Relaxed structures: Li2CaGe

In Li2CaGe, one Li atom in 32 was replaced by Zn or Cd. All runs used one cell of 64 atoms, in which the atoms and the lattice relaxed.

Zn substituting for Li in Li2CaGe (Fm-3m), 1 in 32, relaxed in r2SCAN:
{"group": "I-43m", "cell": {"a": 13.185}, "sites": [["Ca", "8c", 0.1243, 0.1243, 0.8757], ["Ca", "24g", 0.125, 0.125, 0.3746], ["Ge", "8c", 0.1258, 0.1258, 0.1258], ["Ge", "24g", 0.1251, 0.3749, 0.3749], ["Li", "6b", 0, 0, 0.5], ["Li", "8c", 0.2478, 0.2478, 0.7522], ["Li", "12d", 0, 0.25, 0.5], ["Li", "12e", 0, 0, 0.2505], ["Li", "24g", 0.0007, 0.2499, 0.7501], ["Zn", "2a", 0, 0, 0]]}

Zn substituting for Li in Li2CaGe (Fm-3m), 1 in 32, relaxed in PBEsol:
{"group": "I-43m", "cell": {"a": 13.094}, "sites": [["Ca", "8c", 0.1244, 0.1244, 0.8756], ["Ca", "24g", 0.125, 0.125, 0.3746], ["Ge", "8c", 0.1255, 0.1255, 0.1255], ["Ge", "24g", 0.125, 0.3748, 0.3748], ["Li", "6b", 0, 0, 0.5], ["Li", "8c", 0.248, 0.248, 0.752], ["Li", "12d", 0, 0.25, 0.5], ["Li", "12e", 0, 0, 0.2503], ["Li", "24g", 0.0007, 0.2499, 0.7501], ["Zn", "2a", 0, 0, 0]]}

Cd substituting for Li in Li2CaGe (Fm-3m), 1 in 32, relaxed in r2SCAN:
{"group": "I-43m", "cell": {"a": 13.218}, "sites": [["Ca", "8c", 0.1299, 0.1299, 0.8701], ["Ca", "24g", 0.1241, 0.1241, 0.3751], ["Cd", "2a", 0, 0, 0], ["Ge", "8c", 0.1278, 0.1278, 0.1278], ["Ge", "24g", 0.125, 0.3748, 0.3748], ["Li", "6b", 0, 0, 0.5], ["Li", "8c", 0.2487, 0.2487, 0.2487], ["Li", "12d", 0, 0.25, 0.5], ["Li", "12e", 0, 0, 0.2473], ["Li", "24g", 0.0004, 0.2511, 0.2511]]}

Cd substituting for Li in Li2CaGe (Fm-3m), 1 in 32, relaxed in PBEsol:
{"group": "I-43m", "cell": {"a": 13.124}, "sites": [["Ca", "8c", 0.1298, 0.1298, 0.8702], ["Ca", "24g", 0.1241, 0.1241, 0.375], ["Cd", "2a", 0, 0, 0], ["Ge", "8c", 0.1276, 0.1276, 0.1276], ["Ge", "24g", 0.125, 0.3748, 0.3748], ["Li", "6b", 0, 0, 0.5], ["Li", "8c", 0.2489, 0.2489, 0.2489], ["Li", "12d", 0, 0.25, 0.5], ["Li", "12e", 0, 0, 0.2472], ["Li", "24g", 0.0003, 0.251, 0.251]]}
